Relaxed structures from a DFT study of Zr on C's site in C (Fd-3m)

They can include metastable forms and reference structures, such as a clean host or a free molecule. Learned potentials proposed many of the starting structures, and made any amorphous part.

A periodic cell (C127Zr, charge -2, net moment 2 μB), relaxed in HSE06:
128
Lattice="7.1195 -7.1195 0 7.1195 0 7.1195 0 -7.1195 7.1195" pbc="T T T"
C 4.866 -3.974 1.323
C 3.146 -2.254 1.323
C 6.452 -5.564 1.556
C 1.561 -0.669 1.559
C 3.995 -4.891 2.227
C 2.228 -3.125 2.227
C 7.599 -8.5 2.269
C 5.741 -6.644 2.265
C 6.684 -7.558 3.114
C 4.866 -5.795 3.144
C 8.45 -5.792 3.113
C 3.115 -4.007 3.11
C 6.686 -3.975 3.143
C 1.326 -2.255 3.143
C 4.899 -2.223 3.11
C 3.147 -0.436 3.142
C 7.568 -10.235 4.003
C 5.784 -8.452 4.003
C 9.348 -8.459 4.013
C 4.004 -6.67 4.002
C 7.564 -6.674 4.003
C 2.229 -4.891 3.992
C 5.78 -4.891 4.013
C 4.005 -3.115 4.002
C 6.675 -9.345 4.892
C 4.895 -7.565 4.892
C 8.456 -7.566 4.895
C 3.147 -5.794 4.862
C 6.675 -5.784 4.894
C 10.236 -5.785 4.892
C 1.326 -3.975 4.862
C 4.899 -4.007 4.895
C 8.455 -4.004 4.892
C 6.686 -2.255 4.862
C 3.115 -2.223 4.895
C 4.866 -0.436 4.861
C 7.599 -11.969 5.736
C 2.267 -6.642 5.738
C 5.785 -10.234 5.785
C 9.348 -10.225 5.778
C 4.004 -8.453 5.784
C 7.563 -8.454 5.784
C 11.114 -8.459 5.778
C 5.784 -6.675 5.783
C 9.343 -6.675 5.783
C 4.014 -4.891 5.778
C 7.564 -4.895 5.783
C 5.78 -3.125 5.779
C 1.562 -5.56 6.446
C 6.452 -0.667 6.449
C 6.684 -11.125 6.679
C 4.895 -9.345 6.672
C 8.456 -9.343 6.672
C 3.116 -7.558 6.679
C 6.675 -7.565 6.672
C 10.234 -7.565 6.672
C 4.897 -5.784 6.672
C 8.456 -5.784 6.672
C 12.016 -5.793 6.68
C 3.146 -3.976 6.681
C 6.676 -4.006 6.672
C 10.236 -4.004 6.673
C 4.866 -2.256 6.681
C 8.449 -2.225 6.679
C 9.385 -11.972 7.53
C 12.861 -8.495 7.531
Zr 7.569 -13.794 7.562
C 5.742 -11.975 7.593
C 4.004 -10.235 7.568
C 7.564 -10.235 7.563
C 11.123 -10.234 7.557
C 2.265 -8.496 7.595
C 5.784 -8.454 7.562
C 9.343 -8.454 7.562
C 4.004 -6.675 7.562
C 7.564 -6.675 7.562
C 11.123 -6.675 7.562
C 5.784 -4.896 7.562
C 9.343 -4.896 7.562
C 7.564 -3.115 7.562
C 8.449 -11.125 8.445
C 12.016 -7.556 8.444
C 3.116 -5.792 8.446
C 6.684 -2.225 8.445
C 6.675 -9.343 8.453
C 10.235 -9.345 8.452
C 4.897 -7.565 8.453
C 8.456 -7.565 8.453
C 6.675 -5.785 8.452
C 10.234 -5.784 8.453
C 4.895 -4.005 8.452
C 8.456 -4.007 8.453
C 11.123 -12.016 9.34
C 5.78 -10.225 9.346
C 9.341 -10.235 9.34
C 12.904 -10.235 9.339
C 4.014 -8.458 9.346
C 7.564 -8.454 9.341
C 11.122 -8.453 9.34
C 5.784 -6.675 9.341
C 9.343 -6.675 9.341
C 7.563 -4.896 9.341
C 9.386 -13.827 9.386
C 7.535 -11.975 9.382
C 10.233 -11.126 10.231
C 8.455 -9.346 10.233
C 12.016 -9.343 10.23
C 6.675 -7.566 10.23
C 10.236 -7.565 10.232
C 4.895 -5.784 10.232
C 8.456 -5.784 10.23
C 6.675 -4.005 10.232
C 11.123 -13.799 11.123
C 9.34 -12.016 11.122
C 12.904 -12.017 11.121
C 7.559 -10.235 11.122
C 11.123 -10.235 11.122
C 5.78 -8.458 11.112
C 9.34 -8.453 11.121
C 7.564 -6.675 11.121
C 12.016 -11.126 12.014
C 10.233 -9.343 12.013
C 8.45 -7.557 12.011
C 6.684 -5.792 12.011
C 12.86 -13.826 12.86
C 11.122 -12.017 12.904
C 9.34 -10.235 12.904
C 7.535 -8.494 12.862

A periodic cell (C127Zr, charge +2, net moment 2 μB), relaxed in HSE06:
128
Lattice="7.1195 -7.1195 0 7.1195 0 7.1195 0 -7.1195 7.1195" pbc="T T T"
C 4.858 -3.964 1.347
C 3.137 -2.247 1.333
C 1.534 -0.603 1.487
C 6.456 -5.479 1.635
C 7.578 -8.476 2.243
C 3.987 -4.886 2.231
C 2.226 -3.122 2.222
C 5.748 -6.643 2.282
C 6.685 -7.552 3.129
C 8.46 -5.778 3.134
C 3.109 -4.003 3.115
C 1.344 -2.244 3.131
C 4.89 -2.22 3.108
C 3.136 -0.446 3.133
C 4.859 -5.769 3.153
C 6.672 -3.958 3.159
C 7.562 -10.235 4.003
C 5.788 -8.453 4.005
C 9.345 -8.454 4.009
C 4.002 -6.677 4.008
C 7.569 -6.669 4.015
C 2.225 -4.896 3.997
C 5.779 -4.885 4.024
C 4.001 -3.115 4.003
C 6.672 -2.272 4.846
C 6.681 -9.342 4.895
C 4.902 -7.563 4.894
C 8.458 -7.563 4.898
C 3.136 -5.784 4.872
C 6.677 -5.782 4.901
C 10.241 -5.787 4.897
C 1.344 -3.986 4.874
C 4.89 -4.01 4.897
C 8.462 -4.008 4.895
C 3.109 -2.228 4.89
C 4.859 -0.46 4.853
C 7.577 -11.993 5.762
C 5.788 -10.231 5.783
C 9.345 -10.228 5.783
C 4.015 -8.457 5.779
C 7.566 -8.451 5.785
C 11.106 -8.464 5.773
C 2.259 -6.679 5.756
C 5.788 -6.675 5.785
C 9.346 -6.674 5.784
C 4.008 -4.896 5.784
C 7.569 -4.897 5.784
C 5.779 -3.137 5.773
C 6.456 -0.749 6.369
C 1.529 -5.629 6.52
C 6.684 -11.107 6.684
C 4.902 -9.342 6.673
C 8.458 -9.338 6.673
C 3.136 -7.567 6.671
C 6.679 -7.563 6.674
C 10.231 -7.567 6.67
C 4.901 -5.785 6.673
C 8.458 -5.786 6.673
C 12.01 -5.797 6.685
C 3.136 -3.984 6.672
C 6.676 -4.014 6.669
C 10.242 -4.01 6.674
C 4.858 -2.266 6.657
C 8.46 -2.248 6.665
C 12.866 -8.515 7.531
Zr 7.319 -13.799 7.567
C 5.747 -11.953 7.592
C 9.38 -11.985 7.566
C 4.002 -10.229 7.56
C 7.569 -10.221 7.568
C 11.121 -10.24 7.564
C 2.262 -8.485 7.558
C 5.788 -8.451 7.562
C 9.346 -8.452 7.563
C 4.014 -6.675 7.562
C 7.567 -6.675 7.562
C 11.115 -6.675 7.562
C 5.788 -4.898 7.562
C 9.346 -4.897 7.561
C 7.569 -3.128 7.556
C 12.01 -7.552 8.439
C 6.685 -2.242 8.44
C 8.46 -11.102 8.459
C 6.677 -9.335 8.455
C 10.242 -9.34 8.45
C 4.902 -7.564 8.451
C 8.458 -7.564 8.451
C 3.136 -5.783 8.453
C 6.679 -5.787 8.45
C 10.231 -5.782 8.455
C 4.902 -4.007 8.451
C 8.458 -4.011 8.451
C 11.134 -12.012 9.345
C 9.355 -10.225 9.345
C 12.907 -10.237 9.341
C 4.009 -8.454 9.341
C 7.569 -8.453 9.34
C 11.133 -8.454 9.341
C 5.788 -6.675 9.339
C 9.345 -6.676 9.34
C 7.566 -4.898 9.339
C 9.38 -13.79 9.369
C 7.572 -11.94 9.415
C 5.779 -10.213 9.351
C 10.244 -11.123 10.233
C 8.462 -9.342 10.229
C 12.024 -9.343 10.23
C 6.677 -7.568 10.223
C 10.241 -7.563 10.227
C 4.902 -5.786 10.23
C 8.458 -5.786 10.226
C 6.681 -4.008 10.229
C 11.121 -13.792 11.116
C 9.355 -12.011 11.13
C 12.907 -12.016 11.12
C 7.574 -10.234 11.122
C 11.132 -10.234 11.122
C 5.779 -8.464 11.101
C 9.355 -8.457 11.113
C 7.569 -6.681 11.109
C 12.024 -11.126 12.014
C 10.244 -9.346 12.01
C 8.46 -7.572 11.99
C 6.685 -5.797 11.995
C 12.868 -13.825 12.842
C 7.572 -8.529 12.828
C 11.133 -12.015 12.903
C 9.355 -10.244 12.899

A periodic cell (C127Zr, charge +2), relaxed in DD-RSH-CAM:
128
Lattice="7.1195 -7.1195 0 7.1195 0 7.1195 0 -7.1195 7.1195" pbc="T T T"
C 3.13 -2.237 1.327
C 4.851 -3.955 1.358
C 1.488 -0.529 1.409
C 6.462 -5.428 1.686
C 7.589 -8.463 2.229
C 3.982 -4.882 2.235
C 2.223 -3.116 2.22
C 5.755 -6.633 2.296
C 6.692 -7.552 3.128
C 8.474 -5.779 3.135
C 3.101 -4 3.117
C 1.337 -2.234 3.121
C 4.883 -2.218 3.106
C 3.129 -0.44 3.122
C 4.852 -5.759 3.161
C 6.66 -3.953 3.164
C 7.569 -10.235 4.002
C 5.792 -8.452 4.005
C 9.342 -8.452 4.002
C 4.001 -6.677 4.012
C 7.574 -6.666 4.014
C 2.223 -4.897 4.003
C 5.776 -4.884 4.031
C 3.997 -3.115 4.002
C 6.66 -2.277 4.841
C 4.851 -0.471 4.843
C 6.687 -9.342 4.894
C 4.905 -7.563 4.894
C 8.46 -7.563 4.897
C 3.128 -5.79 4.883
C 6.68 -5.782 4.902
C 10.246 -5.788 4.897
C 1.336 -3.996 4.884
C 4.883 -4.012 4.899
C 8.468 -4.01 4.896
C 3.101 -2.23 4.887
C 7.589 -12.006 5.776
C 5.792 -10.231 5.785
C 9.343 -10.234 5.785
C 4.018 -8.456 5.781
C 7.569 -8.451 5.785
C 11.102 -8.468 5.769
C 2.26 -6.674 5.767
C 5.79 -6.675 5.786
C 9.347 -6.674 5.784
C 4.006 -4.9 5.787
C 7.571 -4.898 5.785
C 5.775 -3.144 5.771
C 6.46 -0.803 6.319
C 1.487 -5.701 6.596
C 4.851 -2.276 6.647
C 6.691 -11.107 6.685
C 4.905 -9.342 6.673
C 8.46 -9.34 6.673
C 3.137 -7.568 6.669
C 6.682 -7.563 6.674
C 10.23 -7.568 6.668
C 4.903 -5.787 6.674
C 8.461 -5.786 6.673
C 12.007 -5.799 6.687
C 3.13 -3.994 6.678
C 6.68 -4.015 6.67
C 10.246 -4.01 6.675
C 8.475 -2.25 6.666
C 12.872 -8.53 7.521
Zr 7.128 -13.793 7.565
C 9.383 -11.995 7.563
C 5.754 -11.94 7.603
C 4.001 -10.225 7.56
C 7.574 -10.222 7.571
C 11.12 -10.244 7.564
C 2.263 -8.474 7.562
C 5.79 -8.45 7.562
C 9.347 -8.453 7.563
C 4.016 -6.675 7.562
C 7.569 -6.675 7.562
C 11.113 -6.675 7.562
C 5.79 -4.899 7.562
C 9.347 -4.896 7.561
C 7.574 -3.127 7.553
C 10.246 -9.339 8.449
C 12.007 -7.551 8.437
C 6.691 -2.243 8.439
C 8.475 -11.1 8.458
C 6.68 -9.334 8.455
C 4.903 -7.563 8.45
C 8.461 -7.563 8.451
C 3.138 -5.781 8.455
C 6.682 -5.786 8.451
C 10.23 -5.781 8.456
C 4.905 -4.008 8.451
C 8.46 -4.01 8.451
C 11.137 -12.013 9.344
C 9.362 -10.224 9.346
C 12.911 -10.238 9.34
C 7.571 -8.452 9.34
C 11.136 -8.455 9.342
C 4.006 -8.45 9.337
C 5.791 -6.675 9.338
C 9.347 -6.676 9.341
C 7.569 -4.898 9.339
C 9.381 -13.794 9.358
C 7.602 -11.937 9.418
C 5.776 -10.206 9.353
C 10.251 -11.122 10.234
C 8.468 -9.34 10.228
C 12.031 -9.342 10.23
C 6.68 -7.567 10.222
C 10.246 -7.562 10.227
C 4.905 -5.786 10.23
C 8.46 -5.786 10.228
C 6.686 -4.007 10.23
C 11.12 -13.792 11.112
C 9.362 -12.011 11.131
C 12.911 -12.017 11.119
C 7.585 -10.235 11.122
C 11.138 -10.235 11.122
C 5.776 -8.466 11.093
C 9.362 -8.458 11.113
C 7.574 -6.684 11.11
C 12.031 -11.127 12.014
C 10.251 -9.346 12.01
C 8.473 -7.57 11.99
C 6.692 -5.798 11.996
C 12.874 -13.836 12.828
C 7.601 -8.532 12.826
C 11.136 -12.014 12.902
C 9.362 -10.245 12.898

A periodic cell (C127Zr, charge +1, net moment 1 μB), relaxed in DD-RSH-CAM:
128
Lattice="7.1195 -7.1195 0 7.1195 0 7.1195 0 -7.1195 7.1195" pbc="T T T"
C 3.121 -2.23 1.324
C 4.855 -3.964 1.352
C 1.421 -0.512 1.394
C 6.463 -5.511 1.663
C 7.579 -8.465 2.23
C 3.988 -4.89 2.235
C 2.223 -3.115 2.219
C 5.756 -6.659 2.289
C 6.686 -7.566 3.129
C 8.466 -5.783 3.128
C 3.109 -4.002 3.113
C 1.332 -2.234 3.118
C 4.888 -2.221 3.106
C 3.12 -0.439 3.113
C 4.865 -5.782 3.152
C 6.678 -3.965 3.158
C 7.572 -10.236 4.001
C 5.793 -8.46 4.01
C 9.342 -8.454 3.999
C 4.012 -6.678 4.005
C 7.571 -6.674 4.012
C 2.235 -4.899 3.995
C 5.783 -4.891 4.023
C 4.003 -3.118 4.002
C 6.678 -2.274 4.849
C 4.854 -0.468 4.847
C 6.686 -9.35 4.897
C 4.906 -7.57 4.896
C 8.46 -7.567 4.896
C 3.151 -5.795 4.866
C 6.681 -5.787 4.901
C 10.242 -5.791 4.896
C 1.349 -3.989 4.874
C 4.897 -4.013 4.897
C 8.466 -4.012 4.896
C 3.109 -2.228 4.886
C 2.292 -6.668 5.747
C 7.616 -11.988 5.756
C 5.794 -10.24 5.789
C 9.354 -10.229 5.784
C 4.019 -8.461 5.785
C 7.57 -8.457 5.787
C 11.106 -8.471 5.774
C 5.792 -6.679 5.787
C 9.347 -6.678 5.784
C 4.019 -4.897 5.782
C 7.572 -4.901 5.785
C 5.782 -3.139 5.775
C 6.454 -0.785 6.395
C 1.592 -5.642 6.536
C 6.695 -11.112 6.694
C 4.905 -9.348 6.677
C 8.464 -9.342 6.674
C 3.137 -7.571 6.67
C 6.683 -7.568 6.675
C 10.232 -7.573 6.671
C 4.907 -5.789 6.674
C 8.461 -5.79 6.674
C 12.002 -5.805 6.689
C 3.153 -3.98 6.681
C 6.681 -4.017 6.672
C 10.243 -4.011 6.677
C 4.864 -2.269 6.667
C 8.466 -2.245 6.668
Zr 7.219 -13.604 7.362
C 12.872 -8.526 7.544
C 9.414 -11.976 7.556
C 5.735 -11.948 7.617
C 3.997 -10.226 7.566
C 7.577 -10.225 7.573
C 11.132 -10.24 7.563
C 2.239 -8.463 7.565
C 5.791 -8.456 7.564
C 9.35 -8.458 7.566
C 4.017 -6.678 7.563
C 7.571 -6.679 7.564
C 11.116 -6.683 7.567
C 5.792 -4.902 7.564
C 9.347 -4.9 7.563
C 7.571 -3.128 7.559
C 12.018 -7.561 8.445
C 8.47 -11.112 8.456
C 6.68 -9.339 8.457
C 10.247 -9.346 8.453
C 4.903 -7.566 8.451
C 8.462 -7.568 8.453
C 3.138 -5.784 8.456
C 6.682 -5.79 8.453
C 10.233 -5.787 8.457
C 4.906 -4.011 8.455
C 8.46 -4.011 8.452
C 6.685 -2.244 8.451
C 9.358 -13.799 9.346
C 11.138 -12.019 9.347
C 9.359 -10.232 9.348
C 12.913 -10.245 9.345
C 4.002 -8.452 9.336
C 7.573 -8.457 9.342
C 11.136 -8.46 9.345
C 5.791 -6.679 9.341
C 9.35 -6.681 9.343
C 7.57 -4.902 9.342
C 7.577 -11.952 9.416
C 5.78 -10.215 9.354
C 10.249 -11.129 10.237
C 12.029 -9.35 10.235
C 8.466 -9.347 10.233
C 6.68 -7.573 10.224
C 10.247 -7.568 10.232
C 4.904 -5.792 10.234
C 8.464 -5.789 10.228
C 6.686 -4.013 10.235
C 11.115 -13.801 11.109
C 9.355 -12.018 11.13
C 12.913 -12.024 11.126
C 7.575 -10.239 11.124
C 11.136 -10.24 11.126
C 5.78 -8.47 11.099
C 9.358 -8.462 11.119
C 7.576 -6.688 11.111
C 12.029 -11.133 12.019
C 10.248 -9.351 12.015
C 8.468 -7.57 12
C 6.695 -5.81 11.998
C 12.85 -13.853 12.831
C 7.575 -8.533 12.839
C 11.133 -12.02 12.905
C 9.356 -10.246 12.903

A periodic cell (C127Zr), relaxed in DD-RSH-CAM:
128
Lattice="7.1195 -7.1195 0 7.1195 0 7.1195 0 -7.1195 7.1195" pbc="T T T"
C 3.104 -2.227 1.343
C 4.847 -3.972 1.37
C 1.393 -0.506 1.409
C 6.457 -5.583 1.664
C 7.555 -8.458 2.244
C 2.207 -3.112 2.239
C 5.717 -6.662 2.322
C 3.975 -4.895 2.257
C 6.66 -7.567 3.148
C 8.444 -5.785 3.147
C 3.098 -4.002 3.129
C 1.313 -2.226 3.132
C 4.878 -2.223 3.129
C 3.104 -0.437 3.132
C 4.845 -5.797 3.178
C 6.67 -3.972 3.176
C 7.558 -10.228 4.014
C 5.776 -8.463 4.032
C 9.327 -8.452 4.018
C 3.995 -6.679 4.028
C 7.552 -6.678 4.031
C 2.224 -4.896 4.009
C 5.768 -4.895 4.042
C 3.99 -3.116 4.022
C 6.67 -9.351 4.918
C 4.889 -7.573 4.919
C 8.443 -7.567 4.916
C 3.146 -5.796 4.879
C 6.665 -5.789 4.922
C 10.226 -5.794 4.918
C 1.34 -3.975 4.881
C 4.887 -4.011 4.917
C 8.448 -4.014 4.919
C 6.67 -2.27 4.878
C 3.098 -2.224 4.907
C 4.847 -0.464 4.878
C 7.622 -11.967 5.754
C 5.779 -10.245 5.811
C 9.344 -10.223 5.801
C 4.002 -8.463 5.808
C 7.555 -8.458 5.807
C 11.095 -8.47 5.801
C 2.291 -6.661 5.753
C 5.777 -6.681 5.808
C 9.331 -6.681 5.807
C 4.011 -4.895 5.8
C 7.555 -4.903 5.808
C 5.768 -3.136 5.801
C 1.631 -5.596 6.502
C 6.457 -0.759 6.49
C 6.684 -11.117 6.713
C 4.889 -9.352 6.699
C 8.449 -9.344 6.695
C 3.121 -7.569 6.689
C 6.667 -7.57 6.697
C 10.218 -7.574 6.695
C 4.893 -5.79 6.695
C 8.445 -5.791 6.697
C 11.99 -5.807 6.713
C 3.146 -3.973 6.701
C 6.665 -4.016 6.695
C 10.226 -4.013 6.7
C 4.846 -2.272 6.702
C 8.445 -2.242 6.691
Zr 7.27 -13.526 7.317
C 5.717 -11.965 7.65
C 9.41 -11.967 7.567
C 3.982 -10.228 7.591
C 7.561 -10.232 7.593
C 11.114 -10.242 7.585
C 2.217 -8.459 7.587
C 5.776 -8.458 7.587
C 9.333 -8.46 7.588
C 12.837 -8.535 7.569
C 4.002 -6.678 7.584
C 7.555 -6.681 7.587
C 11.103 -6.687 7.593
C 5.777 -4.903 7.587
C 9.331 -4.902 7.587
C 7.552 -3.126 7.583
C 8.447 -11.125 8.475
C 10.226 -9.352 8.477
C 6.666 -9.344 8.479
C 4.888 -7.568 8.473
C 8.446 -7.571 8.476
C 11.998 -7.57 8.476
C 3.121 -5.784 8.474
C 6.667 -5.791 8.476
C 10.218 -5.79 8.48
C 4.889 -4.013 8.478
C 8.443 -4.01 8.473
C 6.66 -2.243 8.473
C 9.336 -13.801 9.364
C 7.539 -11.967 9.437
C 11.122 -12.022 9.369
C 5.768 -10.222 9.376
C 9.337 -10.24 9.369
C 12.895 -10.246 9.368
C 3.988 -8.453 9.358
C 7.556 -8.46 9.366
C 11.112 -8.464 9.369
C 5.777 -6.681 9.364
C 9.333 -6.682 9.366
C 7.555 -4.902 9.364
C 6.666 -7.574 10.25
C 8.449 -5.79 10.25
C 10.229 -11.133 10.259
C 8.447 -9.351 10.257
C 12.009 -9.354 10.259
C 10.226 -7.572 10.257
C 4.889 -5.794 10.257
C 6.67 -4.013 10.257
C 11.101 -13.804 11.133
C 7.553 -10.242 11.148
C 11.118 -10.244 11.15
C 5.768 -8.47 11.128
C 9.337 -8.464 11.146
C 7.561 -6.688 11.137
C 9.336 -12.022 11.152
C 12.899 -12.025 11.15
C 12.013 -11.138 12.043
C 10.23 -9.354 12.039
C 8.448 -7.569 12.03
C 6.684 -5.807 12.023
C 12.837 -13.864 12.871
C 11.116 -12.025 12.931
C 9.336 -10.247 12.927
C 7.54 -8.531 12.873

A periodic cell (C127Zr, charge -1, net moment 1 μB), relaxed in DD-RSH-CAM:
128
Lattice="7.1195 -7.1195 0 7.1195 0 7.1195 0 -7.1195 7.1195" pbc="T T T"
C 4.859 -3.971 1.327
C 3.15 -2.252 1.323
C 1.564 -0.63 1.514
C 6.442 -5.544 1.571
C 7.598 -8.482 2.245
C 3.989 -4.89 2.228
C 2.229 -3.122 2.223
C 5.732 -6.64 2.27
C 6.684 -7.554 3.11
C 4.86 -5.793 3.145
C 8.457 -5.792 3.11
C 3.112 -4.007 3.112
C 6.687 -3.977 3.141
C 1.33 -2.246 3.13
C 4.9 -2.224 3.109
C 3.149 -0.438 3.136
C 7.57 -10.236 4.002
C 5.79 -8.454 3.999
C 9.348 -8.457 4.006
C 4.005 -6.672 4.004
C 7.568 -6.674 4
C 2.229 -4.896 3.997
C 5.781 -4.893 4.011
C 4.005 -3.117 4.001
C 6.68 -9.346 4.891
C 4.903 -7.566 4.89
C 8.458 -7.566 4.892
C 3.15 -5.796 4.867
C 6.679 -5.785 4.892
C 10.237 -5.788 4.891
C 1.331 -3.987 4.873
C 4.901 -4.01 4.894
C 8.459 -4.007 4.891
C 6.686 -2.257 4.863
C 3.112 -2.228 4.891
C 4.86 -0.442 4.859
C 2.281 -6.652 5.746
C 7.599 -11.99 5.758
C 5.79 -10.238 5.784
C 9.349 -10.231 5.781
C 4.016 -8.457 5.782
C 7.567 -8.456 5.782
C 11.107 -8.463 5.775
C 5.792 -6.677 5.781
C 9.343 -6.676 5.781
C 4.019 -4.894 5.779
C 7.567 -4.897 5.781
C 5.781 -3.129 5.777
C 6.441 -0.692 6.433
C 1.568 -5.601 6.488
C 6.684 -11.125 6.684
C 4.902 -9.348 6.672
C 8.458 -9.345 6.672
C 3.138 -7.567 6.672
C 6.681 -7.567 6.671
C 10.23 -7.569 6.67
C 4.907 -5.787 6.671
C 8.457 -5.786 6.671
C 12.005 -5.793 6.679
C 3.15 -3.981 6.68
C 6.679 -4.009 6.67
C 10.238 -4.006 6.672
C 4.858 -2.263 6.676
C 8.458 -2.228 6.677
C 9.401 -11.978 7.537
C 12.849 -8.509 7.525
Zr 7.475 -13.793 7.559
C 5.731 -11.965 7.598
C 4.004 -10.234 7.567
C 7.568 -10.235 7.564
C 11.124 -10.239 7.556
C 2.28 -8.494 7.586
C 5.791 -8.457 7.561
C 9.343 -8.457 7.562
C 4.02 -6.677 7.561
C 7.567 -6.677 7.562
C 11.114 -6.677 7.562
C 5.791 -4.897 7.562
C 9.343 -4.897 7.561
C 7.568 -3.118 7.559
C 8.458 -11.125 8.446
C 12.006 -7.56 8.444
C 6.684 -2.228 8.439
C 6.679 -9.344 8.454
C 10.237 -9.348 8.45
C 4.907 -7.567 8.452
C 8.457 -7.567 8.453
C 3.138 -5.786 8.451
C 6.68 -5.787 8.452
C 10.23 -5.785 8.454
C 4.902 -4.006 8.451
C 8.458 -4.008 8.451
C 11.135 -12.016 9.341
C 5.781 -10.225 9.346
C 9.347 -10.236 9.341
C 12.91 -10.235 9.338
C 4.019 -8.459 9.344
C 7.567 -8.456 9.342
C 11.124 -8.456 9.339
C 5.791 -6.677 9.342
C 9.343 -6.677 9.342
C 7.567 -4.897 9.341
C 9.399 -13.82 9.376
C 7.543 -11.975 9.382
C 10.24 -11.127 10.23
C 8.459 -9.347 10.232
C 12.021 -9.344 10.229
C 6.679 -7.568 10.23
C 10.237 -7.566 10.232
C 4.903 -5.787 10.233
C 8.458 -5.787 10.231
C 6.68 -4.007 10.232
C 11.124 -13.801 11.119
C 9.346 -12.017 11.121
C 12.91 -12.019 11.124
C 7.562 -10.236 11.122
C 11.129 -10.236 11.121
C 5.781 -8.461 11.111
C 9.346 -8.456 11.122
C 7.567 -6.679 11.123
C 12.021 -11.129 12.014
C 10.24 -9.346 12.012
C 8.456 -7.561 12.013
C 6.685 -5.8 12.014
C 12.851 -13.833 12.853
C 11.124 -12.018 12.903
C 9.346 -10.237 12.902
C 7.543 -8.498 12.861

A periodic cell (C127Zr, charge -2, net moment 2 μB), relaxed in DD-RSH-CAM:
128
Lattice="7.1195 -7.1195 0 7.1195 0 7.1195 0 -7.1195 7.1195" pbc="T T T"
C 4.867 -3.974 1.323
C 3.146 -2.254 1.323
C 6.454 -5.565 1.555
C 1.56 -0.668 1.558
C 3.995 -4.891 2.227
C 2.228 -3.124 2.227
C 7.6 -8.5 2.269
C 5.741 -6.643 2.264
C 6.684 -7.557 3.114
C 4.867 -5.795 3.144
C 8.45 -5.793 3.113
C 3.115 -4.007 3.11
C 6.686 -3.975 3.142
C 1.326 -2.254 3.143
C 4.899 -2.223 3.11
C 3.147 -0.435 3.142
C 7.569 -10.235 4.003
C 5.784 -8.452 4.003
C 9.348 -8.459 4.013
C 4.004 -6.669 4.002
C 7.564 -6.674 4.004
C 2.228 -4.891 3.992
C 5.78 -4.891 4.013
C 4.005 -3.115 4.002
C 6.675 -9.345 4.892
C 4.895 -7.565 4.892
C 8.456 -7.565 4.895
C 3.147 -5.795 4.863
C 6.675 -5.784 4.894
C 10.236 -5.785 4.892
C 1.326 -3.976 4.862
C 4.899 -4.007 4.895
C 8.455 -4.004 4.892
C 6.686 -2.255 4.862
C 3.115 -2.223 4.895
C 4.867 -0.435 4.861
C 7.6 -11.969 5.736
C 2.266 -6.641 5.738
C 5.785 -10.234 5.785
C 9.347 -10.225 5.778
C 4.004 -8.453 5.784
C 7.563 -8.454 5.784
C 11.114 -8.458 5.778
C 5.784 -6.675 5.783
C 9.343 -6.675 5.783
C 4.014 -4.891 5.778
C 7.564 -4.895 5.783
C 5.78 -3.125 5.779
C 1.561 -5.562 6.447
C 6.454 -0.666 6.45
C 6.685 -11.125 6.679
C 4.895 -9.345 6.672
C 8.456 -9.343 6.672
C 3.116 -7.558 6.679
C 6.675 -7.565 6.672
C 10.234 -7.565 6.672
C 4.897 -5.785 6.672
C 8.456 -5.784 6.672
C 12.016 -5.794 6.68
C 3.146 -3.976 6.682
C 6.676 -4.006 6.672
C 10.236 -4.004 6.673
C 4.867 -2.256 6.682
C 8.449 -2.224 6.68
C 9.384 -11.973 7.529
C 12.862 -8.494 7.531
Zr 7.569 -13.794 7.562
C 5.742 -11.975 7.594
C 4.004 -10.235 7.568
C 7.564 -10.235 7.563
C 11.123 -10.234 7.556
C 2.265 -8.496 7.595
C 5.784 -8.454 7.562
C 9.343 -8.454 7.562
C 4.004 -6.675 7.562
C 7.564 -6.675 7.562
C 11.123 -6.675 7.562
C 5.784 -4.896 7.562
C 9.343 -4.896 7.562
C 7.564 -3.115 7.562
C 8.449 -11.125 8.445
C 12.016 -7.556 8.444
C 3.116 -5.792 8.445
C 6.685 -2.225 8.445
C 6.676 -9.343 8.453
C 10.236 -9.345 8.452
C 4.897 -7.565 8.453
C 8.456 -7.565 8.453
C 6.675 -5.785 8.452
C 10.234 -5.785 8.452
C 4.895 -4.005 8.452
C 8.456 -4.007 8.452
C 11.123 -12.016 9.34
C 5.78 -10.225 9.345
C 9.34 -10.235 9.34
C 12.904 -10.235 9.339
C 4.014 -8.458 9.346
C 7.564 -8.454 9.341
C 11.122 -8.452 9.339
C 5.784 -6.675 9.341
C 9.343 -6.675 9.341
C 7.563 -4.896 9.341
C 9.386 -13.828 9.386
C 7.534 -11.976 9.381
C 10.233 -11.126 10.231
C 8.455 -9.346 10.233
C 12.016 -9.343 10.23
C 6.675 -7.565 10.23
C 10.236 -7.565 10.232
C 4.895 -5.785 10.232
C 8.456 -5.784 10.23
C 6.675 -4.005 10.232
C 11.123 -13.8 11.123
C 9.34 -12.016 11.122
C 12.904 -12.017 11.121
C 7.558 -10.235 11.122
C 11.122 -10.235 11.122
C 5.78 -8.458 11.112
C 9.34 -8.453 11.122
C 7.564 -6.675 11.121
C 12.016 -11.126 12.014
C 10.233 -9.343 12.014
C 8.45 -7.557 12.011
C 6.684 -5.792 12.011
C 12.86 -13.826 12.86
C 11.122 -12.017 12.904
C 9.34 -10.234 12.904
C 7.534 -8.493 12.862
